Relaxed structures: La4InSnGe4

In La4InSnGe4, a fraction x of the La atoms was replaced by Ca. Every composition used one cell of 10 atoms with 4 of these sites, and the atoms and the lattice relaxed.

La4InSnGe4 (P4/m), relaxed in BEEF-vdW (VASP):
{"group": "P4/m", "cell": {"a": 7.775, "c": 4.467}, "sites": [["Ge", "4k", 0.1158, 0.3825, 0.5], ["In", "1b", 0, 0, 0.5], ["La", "4j", 0.182, 0.6789, 0], ["Sn", "1d", 0.5, 0.5, 0.5]]}

CaLa3InSnGe4 (Pm), relaxed in PBEsol (VASP):
{"group": "Pm", "cell": {"a": 7.478, "b": 4.411, "c": 7.599, "beta": 91.79}, "sites": [["Ca", "1a", 0.3189, 0, 0.8224], ["Ge", "1b", 0.1186, 0.5, 0.6238], ["Ge", "1b", 0.3808, 0.5, 0.1156], ["Ge", "1b", 0.6171, 0.5, 0.8813], ["Ge", "1b", 0.8843, 0.5, 0.3805], ["In", "1b", 0.0008, 0.5, 0.9995], ["La", "1a", 0.1857, 0, 0.325], ["La", "1a", 0.676, 0, 0.1749], ["La", "1a", 0.8166, 0, 0.6768], ["Sn", "1b", 0.5012, 0.5, 0.5003]]}

CaLa3InSnGe4 (Pm), relaxed in BEEF-vdW (VASP):
{"group": "Pm", "cell": {"a": 7.714, "b": 4.461, "c": 7.772, "beta": 91.45}, "sites": [["Ca", "1a", 0.3198, 0, 0.8205], ["Ge", "1b", 0.1182, 0.5, 0.6208], ["Ge", "1b", 0.3821, 0.5, 0.1162], ["Ge", "1b", 0.6158, 0.5, 0.8828], ["Ge", "1b", 0.8839, 0.5, 0.3838], ["In", "1b", 0.0004, 0.5, 0.0003], ["La", "1a", 0.1825, 0, 0.3224], ["La", "1a", 0.6763, 0, 0.175], ["La", "1a", 0.8193, 0, 0.6802], ["Sn", "1b", 0.5017, 0.5, 0.498]]}

Ca2La2InSnGe4 (P2/m), relaxed in PBEsol (VASP):
{"group": "P2/m", "cell": {"a": 7.374, "b": 4.42, "c": 7.539, "beta": 92.48}, "sites": [["Ca", "2m", 0.3217, 0, 0.828], ["Ge", "2n", 0.1186, 0.5, 0.6237], ["Ge", "2n", 0.3829, 0.5, 0.1172], ["In", "1b", 0, 0.5, 0], ["La", "2m", 0.1851, 0, 0.3253], ["Sn", "1h", 0.5, 0.5, 0.5]]}

Ca2La2InSnGe4 (P2/m), relaxed in BEEF-vdW (VASP):
{"group": "P2/m", "cell": {"a": 7.577, "b": 4.475, "c": 7.737, "beta": 92.23}, "sites": [["Ca", "2m", 0.3225, 0, 0.8266], ["Ge", "2n", 0.1187, 0.5, 0.6212], ["Ge", "2n", 0.3832, 0.5, 0.1162], ["In", "1b", 0, 0.5, 0], ["La", "2m", 0.1834, 0, 0.3238], ["Sn", "1h", 0.5, 0.5, 0.5]]}

Ca3LaInSnGe4 (Pm), relaxed in PBEsol (VASP):
{"group": "Pm", "cell": {"a": 7.338, "b": 4.457, "c": 7.359, "beta": 91.1}, "sites": [["Ca", "1a", 0.1829, 0, 0.3233], ["Ca", "1a", 0.3228, 0, 0.8267], ["Ca", "1a", 0.6736, 0, 0.1767], ["Ge", "1b", 0.1203, 0.5, 0.6236], ["Ge", "1b", 0.3771, 0.5, 0.1202], ["Ge", "1b", 0.6195, 0.5, 0.884], ["Ge", "1b", 0.8822, 0.5, 0.3735], ["In", "1b", 0.0006, 0.5, 0.0006], ["La", "1a", 0.8214, 0, 0.6712], ["Sn", "1b", 0.4996, 0.5, 0.5002]]}

Ca3LaInSnGe4 (Pm), relaxed in BEEF-vdW (VASP):
{"group": "Pm", "cell": {"a": 7.548, "b": 4.508, "c": 7.593, "beta": 90.94}, "sites": [["Ca", "1a", 0.1828, 0, 0.3228], ["Ca", "1a", 0.3225, 0, 0.8258], ["Ca", "1a", 0.674, 0, 0.1773], ["Ge", "1b", 0.119, 0.5, 0.622], ["Ge", "1b", 0.3788, 0.5, 0.1194], ["Ge", "1b", 0.6176, 0.5, 0.8844], ["Ge", "1b", 0.8819, 0.5, 0.3768], ["In", "1b", 0.0001, 0.5, 0.0003], ["La", "1a", 0.822, 0, 0.6717], ["Sn", "1b", 0.5011, 0.5, 0.4995]]}

Ca4InSnGe4 (P4/m), relaxed in PBEsol (VASP):
{"group": "P4/m", "cell": {"a": 7.274, "c": 4.451}, "sites": [["Ca", "4j", 0.1778, 0.6724, 0], ["Ge", "4k", 0.1196, 0.3752, 0.5], ["In", "1b", 0, 0, 0.5], ["Sn", "1d", 0.5, 0.5, 0.5]]}

Ca4InSnGe4 (P4/m), relaxed in BEEF-vdW (VASP):
{"group": "P4/m", "cell": {"a": 7.488, "c": 4.517}, "sites": [["Ca", "4j", 0.1785, 0.6724, 0], ["Ge", "4k", 0.1186, 0.377, 0.5], ["In", "1b", 0, 0, 0.5], ["Sn", "1d", 0.5, 0.5, 0.5]]}
